Relaxed structures: Fe6GaAl5

In Fe6GaAl5, the spins of the Fe atoms were started parallel, alternating in sign from one plane of Fe to the next, or absent. The atoms, the lattice and the sizes of the moments relaxed in each state.

Fe6GaAl5 (Cmmm), spins ferromagnetic, relaxed in BEEF-vdW (VASP):
{"group": "Cmmm", "cell": {"a": 4.071, "b": 12.215, "c": 5.774}, "sites": [["Al", "2c", 0, 0.5, 0.5], ["Al", "4i", 0, 0.1705, 0], ["Al", "4j", 0, 0.1682, 0.5], ["Fe", "4k", 0, 0, 0.2478], ["Fe", "8n", 0, 0.3356, 0.2504], ["Ga", "2b", 0, 0.5, 0]]}

Fe6GaAl5 (Cmmm), spins alternating (001) planes, relaxed in PBEsol (VASP):
{"group": "Cmmm", "cell": {"a": 4.013, "b": 12.039, "c": 5.724}, "sites": [["Al", "2c", 0, 0.5, 0.5], ["Al", "4i", 0, 0.1689, 0], ["Al", "4j", 0, 0.1671, 0.5], ["Fe", "4k", 0, 0, 0.2475], ["Fe", "8n", 0, 0.3347, 0.25], ["Ga", "2b", 0, 0.5, 0]]}

Fe6GaAl5 (Cmmm), spins alternating (001) planes, relaxed in BEEF-vdW (VASP):
{"group": "Cmmm", "cell": {"a": 4.056, "b": 12.166, "c": 5.82}, "sites": [["Al", "2c", 0, 0.5, 0.5], ["Al", "4i", 0, 0.1695, 0], ["Al", "4j", 0, 0.1675, 0.5], ["Fe", "4k", 0, 0, 0.2485], ["Fe", "8n", 0, 0.335, 0.2504], ["Ga", "2b", 0, 0.5, 0]]}

Fe6GaAl5 (Cmmm), no spin, relaxed in PBEsol (VASP):
{"group": "Cmmm", "cell": {"a": 4.019, "b": 12.055, "c": 5.682}, "sites": [["Al", "2c", 0, 0.5, 0.5], ["Al", "4i", 0, 0.1687, 0], ["Al", "4j", 0, 0.1667, 0.5], ["Fe", "4k", 0, 0, 0.247], ["Fe", "8n", 0, 0.3343, 0.25], ["Ga", "2b", 0, 0.5, 0]]}

Fe6GaAl5 (Cmmm), no spin, relaxed in BEEF-vdW (VASP):
{"group": "Cmmm", "cell": {"a": 4.066, "b": 12.194, "c": 5.752}, "sites": [["Al", "2c", 0, 0.5, 0.5], ["Al", "4i", 0, 0.1688, 0], ["Al", "4j", 0, 0.1666, 0.5], ["Fe", "4k", 0, 0, 0.2478], ["Fe", "8n", 0, 0.334, 0.2505], ["Ga", "2b", 0, 0.5, 0]]}
